Relaxed structures: Mo4Se3Te5

In Mo4Se3Te5, every Mo atom was replaced by Ti, V or W. Each began in the structure of Mo4Se3Te5, and the atoms and the lattice relaxed within its symmetry.

W4Se3Te5 (P3m1), relaxed in rev-vdW-DF2 (VASP) (doubtful):
{"group": "P3m1", "cell": {"a": 3.447, "c": 27.478}, "sites": [["Se", "1a", 0, 0, 0.4457], ["Se", "1a", 0, 0, 0.8063], ["Se", "1b", "1/3", "2/3", 0.5599], ["Te", "1a", 0, 0, 0.3187], ["Te", "1a", 0, 0, 0.9334], ["Te", "1b", "1/3", "2/3", 0.0584], ["Te", "1b", "1/3", "2/3", 0.1937], ["Te", "1b", "1/3", "2/3", 0.6869], ["W", "1a", 0, 0, 0.126], ["W", "1a", 0, 0, 0.6189], ["W", "1b", "1/3", "2/3", 0.3866], ["W", "1b", "1/3", "2/3", 0.8654]]}

Ti4Se3Te5 (P3m1), held on the lattice of Mo4Se3Te5, relaxed in rev-vdW-DF2 (VASP):
{"group": "P3m1", "cell": {"a": 3.448, "c": 27.367}, "sites": [["Se", "1a", 0, 0, 0.4478], ["Se", "1a", 0, 0, 0.8052], ["Se", "1b", "1/3", "2/3", 0.559], ["Te", "1a", 0, 0, 0.3202], ["Te", "1a", 0, 0, 0.933], ["Te", "1b", "1/3", "2/3", 0.0572], ["Te", "1b", "1/3", "2/3", 0.1961], ["Te", "1b", "1/3", "2/3", 0.6867], ["Ti", "1a", 0, 0, 0.1266], ["Ti", "1a", 0, 0, 0.615], ["Ti", "1b", "1/3", "2/3", 0.3918], ["Ti", "1b", "1/3", "2/3", 0.8614]]}
